Relaxed structures from a DFT study of interstitial Mo in Ge (Fd-3m)

They can include metastable forms and reference structures, such as a clean host or a free molecule. Learned potentials proposed many of the starting structures, and made any amorphous part.

A periodic cell (Ge54Mo, charge +4, net moment 2 μB), relaxed in r2SCAN:
55
Lattice="8.5147 -8.5147 0 8.5147 0 8.5147 0 -8.5147 8.5147" pbc="T T T"
Ge 7.789 -6.387 2.138
Ge 4.964 -3.564 2.135
Ge 2.083 -0.749 2.13
Ge 6.382 -7.801 3.54
Ge 3.55 -4.97 3.539
Ge 9.218 -10.648 3.58
Ge 7.795 -9.215 4.971
Ge 4.966 -6.386 4.972
Ge 10.592 -6.349 4.999
Ge 2.138 -3.556 4.972
Ge 7.801 -3.551 4.979
Ge 5.003 -0.765 4.991
Ge 9.232 -13.464 6.394
Ge 6.404 -10.636 6.396
Ge 12.047 -10.646 6.392
Ge 3.551 -7.801 6.368
Ge 9.218 -7.822 6.394
Ge 6.382 -4.97 6.368
Ge 7.81 -12.06 7.813
Ge 4.959 -9.222 7.795
Ge 10.638 -9.23 7.813
Ge 2.134 -6.392 7.797
Ge 7.799 -6.382 7.796
Ge 13.479 -6.388 7.8
Ge 4.974 -3.55 7.794
Ge 10.562 -3.479 7.938
Ge 7.875 -0.791 7.939
Ge 9.247 -16.276 9.24
Ge 6.395 -13.472 9.201
Ge 12.034 -13.449 9.183
Ge 14.857 -10.675 9.249
Ge 3.588 -10.618 9.241
Ge 9.223 -10.643 9.206
Ge 6.411 -7.836 9.184
Ge 12.052 -7.816 9.203
Ge 9.195 -5.014 9.246
Ge 4.965 -6.387 10.525
Ge 10.634 -12.054 10.633
Ge 7.814 -9.233 10.634
Ge 13.483 -9.207 10.65
Ge 10.66 -6.388 10.653
Ge 7.834 -3.525 10.651
Ge 12.068 -16.322 11.965
Ge 9.217 -13.453 12.029
Ge 14.892 -13.488 11.996
Ge 6.413 -10.653 12.025
Ge 12.034 -10.632 12.022
Ge 9.238 -7.838 12.028
Mo 13.481 -14.901 13.493
Ge 13.444 -11.988 13.509
Ge 10.649 -9.226 13.496
Ge 7.876 -6.433 13.515
Ge 15.022 -16.43 14.92
Ge 11.964 -13.35 14.916
Ge 9.224 -10.644 14.874

A periodic cell (Ge54Mo, charge +4, net moment 4 μB), relaxed in r2SCAN:
55
Lattice="8.5147 -8.5147 0 8.5147 0 8.5147 0 -8.5147 8.5147" pbc="T T T"
Ge 7.795 -6.391 2.144
Ge 4.962 -3.558 2.145
Ge 2.061 -0.777 2.067
Ge 6.38 -7.798 3.548
Ge 3.554 -4.974 3.548
Ge 9.224 -10.644 3.586
Ge 7.795 -9.215 4.966
Ge 4.967 -6.386 4.977
Ge 10.59 -6.376 4.98
Ge 2.138 -3.558 4.967
Ge 7.799 -3.554 4.981
Ge 4.975 -0.761 4.976
Ge 9.236 -13.462 6.399
Ge 12.04 -10.654 6.399
Ge 6.408 -10.633 6.397
Ge 3.551 -7.804 6.372
Ge 9.212 -7.826 6.4
Ge 6.383 -4.969 6.375
Ge 7.811 -12.057 7.815
Ge 4.96 -9.218 7.799
Ge 10.634 -9.234 7.818
Ge 2.136 -6.396 7.8
Ge 7.797 -6.378 7.801
Ge 4.972 -3.555 7.8
Ge 13.48 -6.391 7.869
Ge 10.582 -3.484 7.877
Ge 7.867 -0.774 7.876
Ge 9.224 -16.28 9.22
Ge 6.413 -13.455 9.232
Ge 12.038 -13.459 9.203
Ge 3.591 -10.642 9.221
Ge 9.223 -10.646 9.213
Ge 14.857 -10.643 9.22
Ge 6.41 -7.829 9.204
Ge 12.033 -7.833 9.234
Ge 9.226 -5.008 9.22
Ge 10.632 -12.055 10.638
Ge 7.815 -9.234 10.637
Ge 4.966 -6.387 10.592
Ge 7.871 -3.481 10.58
Ge 13.485 -9.215 10.66
Ge 10.652 -6.382 10.661
Ge 11.987 -16.393 11.968
Ge 9.213 -13.454 12.035
Ge 14.979 -13.406 11.97
Ge 6.416 -10.652 12.034
Ge 12.034 -10.636 12.033
Ge 9.233 -7.834 12.035
Mo 13.476 -14.905 13.465
Ge 13.474 -12.014 13.488
Ge 10.649 -9.22 13.493
Ge 7.855 -6.395 13.49
Ge 9.225 -10.644 14.867
Ge 14.978 -16.394 14.965
Ge 11.992 -13.402 14.966

A periodic cell (Ge54Mo, charge +2), relaxed in r2SCAN:
55
Lattice="8.5147 -8.5147 0 8.5147 0 8.5147 0 -8.5147 8.5147" pbc="T T T"
Ge 7.785 -6.382 2.125
Ge 4.969 -3.566 2.125
Ge 2.117 -0.715 2.172
Ge 6.383 -7.805 3.546
Ge 3.549 -4.97 3.547
Ge 9.219 -10.649 3.583
Ge 7.797 -9.217 4.964
Ge 4.967 -6.387 4.953
Ge 10.577 -6.3 4.99
Ge 2.135 -3.557 4.964
Ge 7.81 -3.544 4.976
Ge 5.042 -0.782 4.979
Ge 9.227 -13.477 6.392
Ge 6.391 -10.645 6.39
Ge 12.057 -10.644 6.388
Ge 3.552 -7.802 6.376
Ge 9.225 -7.809 6.387
Ge 6.383 -4.97 6.374
Ge 13.479 -6.38 7.749
Ge 7.809 -12.059 7.789
Ge 4.96 -9.223 7.783
Ge 10.642 -9.225 7.786
Ge 2.132 -6.394 7.784
Ge 7.802 -6.381 7.78
Ge 4.971 -3.552 7.78
Ge 10.569 -3.473 7.979
Ge 7.869 -0.779 7.974
Ge 6.386 -13.48 9.187
Ge 12.038 -13.457 9.19
Ge 9.227 -10.641 9.202
Ge 6.412 -7.831 9.189
Ge 12.064 -7.804 9.187
Ge 9.266 -16.278 9.269
Ge 14.856 -10.69 9.268
Ge 3.591 -10.597 9.272
Ge 9.181 -5.011 9.268
Ge 4.964 -6.391 10.515
Ge 10.636 -12.052 10.611
Ge 7.816 -9.233 10.61
Ge 13.477 -9.208 10.638
Ge 10.662 -6.391 10.638
Ge 7.805 -3.55 10.68
Ge 12.091 -16.3 12.019
Ge 14.874 -13.517 12.024
Ge 9.21 -13.443 12.023
Ge 6.428 -10.661 12.022
Ge 12.026 -10.629 12.028
Ge 9.241 -7.843 12.027
Mo 13.48 -14.901 13.521
Ge 13.409 -11.999 13.501
Ge 10.641 -9.229 13.493
Ge 7.877 -6.466 13.507
Ge 15.051 -16.477 14.892
Ge 11.909 -13.32 14.9
Ge 9.223 -10.641 14.908

A periodic cell (Ge54Mo, charge +2, net moment 2 μB), relaxed in r2SCAN:
55
Lattice="8.5147 -8.5147 0 8.5147 0 8.5147 0 -8.5147 8.5147" pbc="T T T"
Ge 7.799 -6.388 2.137
Ge 4.963 -3.553 2.135
Ge 2.078 -0.756 2.109
Ge 9.215 -10.652 3.584
Ge 6.383 -7.803 3.556
Ge 3.551 -4.969 3.555
Ge 7.799 -9.218 4.962
Ge 4.966 -6.387 4.959
Ge 10.613 -6.36 4.983
Ge 2.135 -3.554 4.961
Ge 7.8 -3.551 4.966
Ge 4.989 -0.742 4.978
Ge 9.23 -13.468 6.404
Ge 6.403 -10.64 6.405
Ge 12.05 -10.643 6.398
Ge 3.55 -7.804 6.379
Ge 9.225 -7.816 6.398
Ge 6.383 -4.968 6.378
Ge 7.813 -12.058 7.805
Ge 4.959 -9.223 7.785
Ge 10.64 -9.227 7.802
Ge 2.131 -6.396 7.785
Ge 7.801 -6.38 7.782
Ge 13.481 -6.383 7.843
Ge 4.971 -3.55 7.782
Ge 10.572 -3.492 7.893
Ge 7.86 -0.783 7.894
Ge 9.234 -16.287 9.236
Ge 6.405 -13.462 9.231
Ge 12.037 -13.457 9.193
Ge 14.86 -10.666 9.246
Ge 3.58 -10.63 9.237
Ge 9.229 -10.642 9.221
Ge 6.412 -7.833 9.193
Ge 12.046 -7.821 9.23
Ge 9.204 -5.007 9.243
Ge 4.964 -6.391 10.521
Ge 10.638 -12.055 10.622
Ge 7.814 -9.231 10.62
Ge 13.482 -9.217 10.65
Ge 7.83 -3.527 10.632
Ge 10.65 -6.386 10.651
Ge 12.05 -16.334 11.96
Ge 9.228 -13.459 12.045
Ge 14.901 -13.48 11.996
Ge 6.408 -10.64 12.043
Ge 12.039 -10.64 12.044
Ge 9.225 -7.829 12.044
Mo 13.481 -14.905 13.475
Ge 13.459 -12.007 13.495
Ge 10.646 -9.221 13.482
Ge 7.858 -6.416 13.501
Ge 9.224 -10.644 14.878
Ge 14.99 -16.392 14.96
Ge 12 -13.383 14.958

A periodic cell (Ge54Mo), relaxed in r2SCAN:
55
Lattice="8.5147 -8.5147 0 8.5147 0 8.5147 0 -8.5147 8.5147" pbc="T T T"
Ge 7.808 -6.379 2.133
Ge 4.977 -3.544 2.139
Ge 2.112 -0.726 2.126
Ge 9.22 -10.648 3.571
Ge 6.385 -7.804 3.552
Ge 3.548 -4.968 3.553
Ge 10.62 -6.314 4.95
Ge 7.803 -9.22 4.97
Ge 4.964 -6.389 4.967
Ge 2.131 -3.551 4.971
Ge 7.805 -3.545 4.963
Ge 5.021 -0.714 4.951
Ge 9.212 -13.49 6.385
Ge 6.376 -10.659 6.377
Ge 12.076 -10.622 6.374
Ge 3.541 -7.814 6.389
Ge 9.242 -7.788 6.373
Ge 6.388 -4.965 6.389
Ge 7.801 -12.063 7.788
Ge 4.967 -9.234 7.791
Ge 10.652 -9.212 7.782
Ge 2.123 -6.388 7.793
Ge 7.809 -6.391 7.791
Ge 4.962 -3.543 7.788
Ge 13.504 -6.394 7.871
Ge 10.614 -3.525 7.873
Ge 7.844 -0.763 7.865
Ge 9.234 -16.306 9.242
Ge 6.405 -13.462 9.238
Ge 12.046 -13.467 9.205
Ge 14.876 -10.662 9.246
Ge 3.57 -10.632 9.249
Ge 9.227 -10.634 9.195
Ge 6.397 -7.821 9.206
Ge 12.05 -7.816 9.236
Ge 9.209 -4.992 9.249
Ge 10.632 -12.048 10.609
Ge 7.814 -9.232 10.615
Ge 13.472 -9.227 10.648
Ge 4.959 -6.39 10.557
Ge 7.808 -3.544 10.644
Ge 10.637 -6.398 10.654
Ge 12.031 -16.331 12.006
Ge 14.916 -13.475 12.012
Ge 9.223 -13.447 12.047
Ge 6.412 -10.632 12.059
Ge 12.036 -10.649 12.053
Ge 9.217 -7.835 12.062
Mo 13.477 -14.892 13.415
Ge 13.431 -12.043 13.466
Ge 10.638 -9.235 13.479
Ge 7.824 -6.442 13.485
Ge 9.232 -10.658 14.903
Ge 14.957 -16.376 14.989
Ge 12.024 -13.429 14.98

A periodic cell (Ge54Mo, net moment 2 μB), relaxed in r2SCAN:
55
Lattice="8.5147 -8.5147 0 8.5147 0 8.5147 0 -8.5147 8.5147" pbc="T T T"
Ge 7.793 -6.374 2.122
Ge 4.977 -3.555 2.123
Ge 2.14 -0.694 2.173
Ge 6.387 -7.81 3.548
Ge 3.544 -4.967 3.546
Ge 9.221 -10.648 3.566
Ge 7.802 -9.225 4.968
Ge 4.965 -6.388 4.955
Ge 10.606 -6.3 4.974
Ge 2.131 -3.552 4.968
Ge 7.815 -3.536 4.964
Ge 5.046 -0.736 4.971
Ge 9.209 -13.491 6.379
Ge 6.377 -10.659 6.38
Ge 12.074 -10.625 6.371
Ge 3.542 -7.81 6.377
Ge 9.24 -7.797 6.375
Ge 6.39 -4.963 6.375
Ge 13.491 -6.383 7.734
Ge 7.796 -12.073 7.79
Ge 4.962 -9.235 7.779
Ge 10.659 -9.21 7.784
Ge 2.117 -6.391 7.778
Ge 7.813 -6.386 7.776
Ge 4.968 -3.539 7.774
Ge 10.579 -3.486 7.932
Ge 7.869 -0.783 7.935
Ge 6.368 -13.496 9.197
Ge 12.038 -13.46 9.17
Ge 9.228 -10.638 9.185
Ge 6.406 -7.827 9.173
Ge 12.086 -7.787 9.195
Ge 9.256 -16.29 9.271
Ge 14.869 -10.686 9.272
Ge 3.575 -10.606 9.272
Ge 9.189 -5.001 9.268
Ge 4.969 -6.381 10.506
Ge 10.635 -12.053 10.597
Ge 7.814 -9.231 10.598
Ge 13.469 -9.219 10.637
Ge 10.652 -6.403 10.636
Ge 7.786 -3.574 10.684
Ge 12.1 -16.272 12.026
Ge 14.856 -13.527 12.036
Ge 9.216 -13.446 12.035
Ge 6.418 -10.645 12.039
Ge 12.032 -10.642 12.041
Ge 9.228 -7.838 12.041
Ge 13.411 -12.031 13.491
Ge 10.632 -9.237 13.48
Ge 7.838 -6.467 13.497
Mo 13.483 -14.901 13.596
Ge 9.225 -10.646 14.923
Ge 15.048 -16.472 14.973
Ge 11.918 -13.336 14.968

A periodic cell (Ge54Mo, charge -2), relaxed in r2SCAN:
55
Lattice="8.5147 -8.5147 0 8.5147 0 8.5147 0 -8.5147 8.5147" pbc="T T T"
Ge 7.799 -6.371 2.119
Ge 4.979 -3.545 2.122
Ge 2.145 -0.691 2.154
Ge 6.387 -7.816 3.548
Ge 3.537 -4.966 3.546
Ge 9.218 -10.65 3.554
Ge 10.648 -6.329 4.898
Ge 7.799 -3.544 4.942
Ge 5.024 -0.672 4.905
Ge 7.803 -9.229 4.974
Ge 4.961 -6.392 4.96
Ge 2.127 -3.548 4.973
Ge 12.096 -10.595 6.34
Ge 9.264 -7.778 6.347
Ge 9.197 -13.495 6.382
Ge 6.367 -10.675 6.379
Ge 3.535 -7.817 6.391
Ge 6.387 -4.964 6.382
Ge 7.807 -12.058 7.809
Ge 4.966 -9.248 7.787
Ge 10.69 -9.18 7.776
Ge 2.104 -6.386 7.788
Ge 7.821 -6.4 7.774
Ge 13.548 -6.329 7.768
Ge 4.953 -3.528 7.772
Ge 10.566 -3.513 7.859
Ge 7.851 -0.8 7.866
Ge 9.224 -16.318 9.249
Ge 6.382 -13.478 9.222
Ge 12.024 -13.454 9.183
Ge 3.547 -10.64 9.248
Ge 9.252 -10.612 9.183
Ge 6.406 -7.84 9.187
Ge 12.126 -7.752 9.182
Ge 14.881 -10.69 9.269
Ge 9.191 -4.992 9.264
Ge 4.982 -6.362 10.529
Ge 10.634 -12.038 10.603
Ge 7.826 -9.231 10.603
Ge 13.465 -9.228 10.627
Ge 10.648 -6.411 10.625
Ge 7.766 -3.598 10.696
Ge 12.098 -16.261 12.007
Ge 9.214 -13.453 12.039
Ge 6.401 -10.635 12.047
Ge 14.857 -13.542 12.069
Ge 12.061 -10.656 12.065
Ge 9.217 -7.813 12.063
Ge 13.409 -12.079 13.517
Ge 10.637 -9.235 13.467
Ge 7.803 -6.472 13.531
Mo 13.515 -14.877 13.667
Ge 9.219 -10.657 14.882
Ge 11.929 -13.428 15.033
Ge 14.967 -16.457 15.052

A periodic cell (Ge54Mo, charge -2, net moment 2 μB), relaxed in r2SCAN with forces of up to 0.11 eV/Å left:
55
Lattice="8.5147 -8.5147 0 8.5147 0 8.5147 0 -8.5147 8.5147" pbc="T T T"
Ge 7.801 -6.376 2.121
Ge 4.982 -3.51 2.141
Ge 2.121 -0.732 2.113
Ge 9.221 -10.652 3.561
Ge 6.388 -7.818 3.554
Ge 3.548 -4.952 3.55
Ge 10.63 -6.411 4.855
Ge 7.792 -3.535 4.945
Ge 7.79 -9.248 4.984
Ge 4.963 -6.388 4.964
Ge 2.156 -3.519 4.988
Ge 5.122 -0.618 5.002
Ge 9.225 -13.479 6.382
Ge 6.337 -10.702 6.366
Ge 12.137 -10.576 6.355
Ge 3.535 -7.817 6.39
Ge 9.242 -7.793 6.365
Ge 6.39 -4.961 6.392
Ge 7.8 -12.067 7.79
Ge 4.973 -9.239 7.787
Ge 10.674 -9.202 7.776
Ge 2.107 -6.394 7.797
Ge 7.821 -6.388 7.787
Ge 13.47 -6.33 7.849
Ge 4.95 -3.546 7.798
Ge 10.597 -3.5 7.819
Ge 7.801 -0.76 7.832
Ge 9.212 -16.33 9.24
Ge 6.38 -13.452 9.246
Ge 12.041 -13.492 9.216
Ge 3.552 -10.641 9.233
Ge 9.243 -10.636 9.185
Ge 6.404 -7.82 9.201
Ge 12.08 -7.801 9.233
Ge 9.213 -4.965 9.242
Ge 14.873 -10.664 9.259
Ge 10.633 -12.06 10.611
Ge 7.827 -9.233 10.603
Ge 4.962 -6.41 10.573
Ge 10.645 -6.392 10.635
Ge 13.456 -9.248 10.663
Ge 7.787 -3.551 10.653
Ge 12.07 -16.392 11.998
Ge 14.889 -13.492 12.008
Ge 9.216 -13.459 12.06
Ge 12.053 -10.697 12.09
Ge 6.396 -10.593 12.075
Ge 9.237 -7.832 12.057
Ge 7.854 -6.372 13.408
Mo 13.476 -14.922 13.488
Ge 13.383 -12.145 13.517
Ge 10.645 -9.246 13.469
Ge 9.2 -10.638 14.892
Ge 11.884 -13.542 15.028
Ge 15.073 -16.189 15.08

A periodic cell (Ge54Mo, charge -1, net moment 1 μB), relaxed in r2SCAN:
55
Lattice="8.5147 -8.5147 0 8.5147 0 8.5147 0 -8.5147 8.5147" pbc="T T T"
Ge 7.809 -6.374 2.127
Ge 4.979 -3.541 2.129
Ge 2.122 -0.72 2.12
Ge 9.22 -10.65 3.559
Ge 6.389 -7.808 3.55
Ge 3.545 -4.964 3.551
Ge 10.631 -6.343 4.918
Ge 5.008 -0.7 4.926
Ge 7.805 -9.225 4.972
Ge 4.964 -6.389 4.964
Ge 2.128 -3.549 4.974
Ge 7.804 -3.543 4.956
Ge 9.208 -13.492 6.388
Ge 6.376 -10.663 6.384
Ge 12.084 -10.613 6.367
Ge 3.538 -7.814 6.39
Ge 9.249 -7.785 6.369
Ge 6.388 -4.963 6.389
Ge 7.809 -12.059 7.8
Ge 4.965 -9.238 7.79
Ge 10.669 -9.197 7.786
Ge 2.116 -6.388 7.793
Ge 7.809 -6.396 7.786
Ge 13.51 -6.353 7.828
Ge 4.957 -3.541 7.787
Ge 10.591 -3.535 7.851
Ge 7.826 -0.768 7.856
Ge 9.221 -16.313 9.239
Ge 6.397 -13.469 9.234
Ge 12.043 -13.472 9.203
Ge 3.556 -10.648 9.236
Ge 9.241 -10.623 9.196
Ge 6.393 -7.824 9.203
Ge 12.084 -7.785 9.219
Ge 14.877 -10.671 9.255
Ge 9.203 -4.995 9.252
Ge 10.639 -12.047 10.609
Ge 7.817 -9.227 10.612
Ge 13.471 -9.227 10.64
Ge 4.967 -6.383 10.566
Ge 10.641 -6.402 10.645
Ge 7.793 -3.566 10.659
Ge 12.047 -16.316 12.002
Ge 9.226 -13.451 12.048
Ge 14.902 -13.501 12.031
Ge 12.052 -10.652 12.061
Ge 6.406 -10.63 12.057
Ge 9.218 -7.823 12.066
Mo 13.498 -14.887 13.51
Ge 13.438 -12.053 13.485
Ge 10.639 -9.235 13.473
Ge 7.82 -6.449 13.505
Ge 9.222 -10.651 14.897
Ge 14.948 -16.386 15.018
Ge 11.998 -13.426 14.992

A periodic cell (Ge54Mo, charge -1, net moment 3 μB), relaxed in r2SCAN with forces of up to 0.13 eV/Å left:
55
Lattice="8.5147 -8.5147 0 8.5147 0 8.5147 0 -8.5147 8.5147" pbc="T T T"
Ge 7.793 -6.373 2.123
Ge 4.991 -3.547 2.125
Ge 2.13 -0.717 2.164
Ge 3.551 -4.958 3.549
Ge 9.212 -10.648 3.575
Ge 6.383 -7.813 3.55
Ge 10.622 -6.338 4.919
Ge 7.783 -9.237 4.985
Ge 4.966 -6.386 4.964
Ge 2.143 -3.538 4.977
Ge 7.818 -3.534 4.965
Ge 5.068 -0.709 4.965
Ge 9.228 -13.492 6.381
Ge 6.342 -10.691 6.369
Ge 12.099 -10.608 6.364
Ge 3.543 -7.816 6.389
Ge 9.239 -7.786 6.36
Ge 6.394 -4.957 6.386
Ge 13.48 -6.36 7.708
Ge 7.796 -12.077 7.781
Ge 4.972 -9.239 7.788
Ge 10.667 -9.198 7.771
Ge 2.119 -6.395 7.796
Ge 7.824 -6.38 7.783
Ge 4.961 -3.538 7.788
Ge 10.561 -3.454 7.93
Ge 7.834 -0.757 7.897
Ge 6.365 -13.498 9.195
Ge 12.05 -13.475 9.196
Ge 9.24 -10.641 9.171
Ge 6.42 -7.828 9.185
Ge 12.098 -7.776 9.188
Ge 9.243 -16.309 9.271
Ge 14.869 -10.669 9.272
Ge 3.574 -10.608 9.277
Ge 9.185 -4.975 9.279
Ge 4.983 -6.394 10.531
Ge 10.636 -12.056 10.601
Ge 7.835 -9.235 10.597
Ge 13.454 -9.226 10.646
Ge 10.662 -6.392 10.625
Ge 7.771 -3.557 10.688
Ge 12.094 -16.323 12.001
Ge 9.22 -13.45 12.048
Ge 14.889 -13.536 12.047
Ge 6.426 -10.632 12.05
Ge 9.264 -7.848 12.039
Ge 12.047 -10.678 12.069
Ge 7.878 -6.428 13.436
Ge 13.362 -12.103 13.529
Ge 10.65 -9.252 13.48
Mo 13.423 -14.877 13.565
Ge 15.075 -16.39 14.944
Ge 9.209 -10.626 14.921
Ge 11.818 -13.397 15.021

A periodic cell (Ge54Mo, charge +1, net moment 1 μB), relaxed in r2SCAN:
55
Lattice="8.5147 -8.5147 0 8.5147 0 8.5147 0 -8.5147 8.5147" pbc="T T T"
Ge 7.799 -6.378 2.137
Ge 4.974 -3.554 2.134
Ge 2.109 -0.722 2.142
Ge 9.219 -10.648 3.578
Ge 6.384 -7.804 3.553
Ge 3.55 -4.969 3.552
Ge 7.799 -9.22 4.965
Ge 4.966 -6.387 4.959
Ge 10.613 -6.31 4.982
Ge 2.133 -3.554 4.964
Ge 7.815 -3.541 4.973
Ge 5.035 -0.753 4.969
Ge 9.218 -13.485 6.385
Ge 6.384 -10.652 6.385
Ge 12.064 -10.636 6.381
Ge 3.546 -7.806 6.379
Ge 9.234 -7.801 6.38
Ge 6.387 -4.965 6.377
Ge 7.802 -12.067 7.788
Ge 4.961 -9.228 7.784
Ge 10.648 -9.219 7.784
Ge 2.125 -6.392 7.785
Ge 7.807 -6.382 7.78
Ge 13.474 -6.377 7.8
Ge 4.969 -3.546 7.781
Ge 10.584 -3.486 7.925
Ge 7.849 -0.761 7.925
Ge 6.394 -13.474 9.217
Ge 12.039 -13.459 9.192
Ge 9.228 -10.643 9.195
Ge 6.41 -7.829 9.19
Ge 12.056 -7.811 9.218
Ge 9.246 -16.286 9.259
Ge 14.861 -10.673 9.261
Ge 3.581 -10.614 9.263
Ge 9.198 -5.002 9.256
Ge 4.965 -6.39 10.52
Ge 10.635 -12.051 10.611
Ge 7.817 -9.237 10.608
Ge 10.648 -6.394 10.649
Ge 13.473 -9.22 10.65
Ge 7.812 -3.543 10.652
Ge 12.066 -16.326 12.001
Ge 14.901 -13.492 12.009
Ge 9.226 -13.445 12.047
Ge 6.427 -10.649 12.044
Ge 9.228 -7.844 12.045
Ge 12.03 -10.645 12.051
Mo 13.481 -14.907 13.44
Ge 13.424 -12.032 13.49
Ge 10.636 -9.234 13.489
Ge 7.848 -6.457 13.493
Ge 14.997 -16.421 14.948
Ge 9.218 -10.637 14.919
Ge 11.964 -13.372 14.961

A periodic cell (Ge54Mo, charge +1, net moment 3 μB), relaxed in r2SCAN:
55
Lattice="8.5147 -8.5147 0 8.5147 0 8.5147 0 -8.5147 8.5147" pbc="T T T"
Ge 7.8 -6.385 2.13
Ge 4.966 -3.547 2.13
Ge 2.107 -0.725 2.136
Ge 9.218 -10.65 3.571
Ge 6.388 -7.808 3.551
Ge 3.547 -4.963 3.551
Ge 7.803 -9.222 4.964
Ge 4.966 -6.387 4.95
Ge 10.632 -6.352 4.981
Ge 2.133 -3.549 4.963
Ge 7.807 -3.545 4.958
Ge 4.996 -0.715 4.98
Ge 9.22 -13.475 6.391
Ge 6.394 -10.651 6.393
Ge 12.059 -10.628 6.387
Ge 3.546 -7.809 6.369
Ge 9.237 -7.809 6.387
Ge 6.386 -4.966 6.369
Ge 7.803 -12.067 7.804
Ge 4.958 -9.233 7.771
Ge 10.648 -9.218 7.804
Ge 2.122 -6.396 7.77
Ge 7.81 -6.382 7.768
Ge 13.485 -6.385 7.812
Ge 4.972 -3.541 7.767
Ge 10.561 -3.487 7.909
Ge 7.867 -0.794 7.911
Ge 9.244 -16.29 9.244
Ge 6.385 -13.479 9.226
Ge 12.034 -13.456 9.16
Ge 3.573 -10.619 9.247
Ge 9.226 -10.642 9.212
Ge 6.412 -7.835 9.161
Ge 12.065 -7.804 9.226
Ge 14.865 -10.683 9.26
Ge 9.19 -5.006 9.256
Ge 4.97 -6.383 10.479
Ge 10.641 -12.061 10.608
Ge 7.808 -9.226 10.61
Ge 13.48 -9.222 10.644
Ge 10.65 -6.388 10.645
Ge 7.801 -3.559 10.668
Ge 12.092 -16.288 11.964
Ge 9.229 -13.465 12.042
Ge 14.854 -13.529 12.01
Ge 6.402 -10.634 12.045
Ge 12.042 -10.644 12.04
Ge 9.227 -7.826 12.039
Ge 13.446 -12.022 13.493
Ge 10.639 -9.231 13.474
Ge 7.849 -6.427 13.495
Mo 13.478 -14.906 13.619
Ge 9.223 -10.645 14.891
Ge 15.036 -16.419 14.994
Ge 11.967 -13.345 14.992

A periodic cell (Ge54Mo, charge +3, net moment 1 μB), relaxed in r2SCAN:
55
Lattice="8.5147 -8.5147 0 8.5147 0 8.5147 0 -8.5147 8.5147" pbc="T T T"
Ge 7.79 -6.391 2.131
Ge 4.961 -3.561 2.13
Ge 2.088 -0.745 2.136
Ge 6.385 -7.806 3.547
Ge 3.55 -4.968 3.547
Ge 9.219 -10.65 3.589
Ge 4.967 -6.387 4.95
Ge 7.796 -9.217 4.965
Ge 10.583 -6.349 4.995
Ge 2.138 -3.558 4.965
Ge 7.798 -3.555 4.971
Ge 4.999 -0.769 4.988
Ge 9.231 -13.461 6.409
Ge 6.407 -10.639 6.408
Ge 12.042 -10.645 6.404
Ge 3.557 -7.797 6.372
Ge 9.221 -7.826 6.405
Ge 6.378 -4.975 6.371
Ge 7.816 -12.053 7.81
Ge 4.959 -9.218 7.781
Ge 10.633 -9.234 7.81
Ge 2.138 -6.394 7.781
Ge 7.795 -6.381 7.779
Ge 13.48 -6.387 7.814
Ge 4.972 -3.555 7.778
Ge 10.56 -3.476 7.94
Ge 7.877 -0.793 7.94
Ge 9.253 -16.274 9.241
Ge 6.399 -13.469 9.208
Ge 12.033 -13.452 9.19
Ge 14.853 -10.68 9.249
Ge 3.592 -10.613 9.244
Ge 9.225 -10.644 9.229
Ge 6.415 -7.837 9.19
Ge 12.049 -7.818 9.21
Ge 9.189 -5.016 9.248
Ge 4.965 -6.389 10.504
Ge 10.639 -12.057 10.625
Ge 7.812 -9.23 10.625
Ge 13.486 -9.211 10.644
Ge 10.659 -6.383 10.646
Ge 7.828 -3.53 10.654
Ge 12.079 -16.306 11.974
Ge 9.219 -13.458 12.03
Ge 14.876 -13.503 12.002
Ge 6.411 -10.65 12.029
Ge 12.035 -10.631 12.028
Ge 9.234 -7.831 12.03
Mo 13.48 -14.902 13.519
Ge 13.445 -11.985 13.504
Ge 10.651 -9.217 13.486
Ge 7.882 -6.428 13.511
Ge 15.019 -16.425 14.912
Ge 11.965 -13.354 14.911
Ge 9.225 -10.643 14.866

A periodic cell (Ge54Mo), relaxed in r2SCAN with forces of up to 0.14 eV/Å left:
55
Lattice="8.5147 -8.5147 0 8.5147 0 8.5147 0 -8.5147 8.5147" pbc="T T T"
Ge 7.834 -6.373 2.056
Ge 4.97 -3.526 2.135
Ge 2.129 -0.684 2.123
Ge 9.252 -10.666 3.531
Ge 6.448 -7.839 3.464
Ge 3.558 -4.906 3.605
Ge 7.815 -9.268 4.92
Ge 4.98 -6.478 4.854
Ge 10.719 -6.356 4.912
Ge 7.911 -3.538 4.87
Ge 4.929 -0.738 5.048
Ge 2.181 -3.482 5.056
Ge 6.726 -5.3 6.089
Ge 9.29 -7.828 6.263
Ge 9.245 -13.445 6.411
Ge 6.383 -10.618 6.398
Ge 3.561 -7.75 6.418
Ge 12.279 -10.831 6.59
Ge 5.357 -3.917 7.409
Ge 7.813 -12.023 7.809
Ge 4.969 -9.195 7.811
Ge 7.952 -6.51 7.795
Ge 13.467 -6.37 7.815
Ge 2.18 -6.297 7.838
Ge 10.638 -3.53 7.81
Ge 7.738 -0.748 7.847
Ge 10.534 -9.07 7.893
Ge 14.729 -10.848 9.045
Ge 12.278 -13.305 9.053
Ge 9.246 -16.318 9.178
Ge 6.382 -13.449 9.218
Ge 3.549 -10.623 9.236
Ge 6.369 -7.748 9.233
Ge 9.185 -4.921 9.233
Ge 9.074 -10.503 9.281
Mo 11.994 -10.514 9.252
Ge 11.945 -7.614 9.309
Ge 4.96 -6.29 10.613
Ge 7.726 -3.51 10.609
Ge 10.59 -11.913 10.677
Ge 7.72 -9.132 10.735
Ge 13.367 -9.114 10.701
Ge 10.56 -6.264 10.748
Ge 12.111 -16.322 12.046
Ge 9.298 -13.489 11.976
Ge 14.9 -13.455 12.084
Ge 6.356 -10.629 12.115
Ge 9.178 -7.742 12.141
Ge 12.014 -10.559 12.198
Ge 13.48 -12.031 13.486
Ge 10.591 -9.15 13.564
Ge 7.766 -6.336 13.552
Ge 14.884 -16.325 14.937
Ge 12.068 -13.452 14.913
Ge 9.196 -10.631 14.937
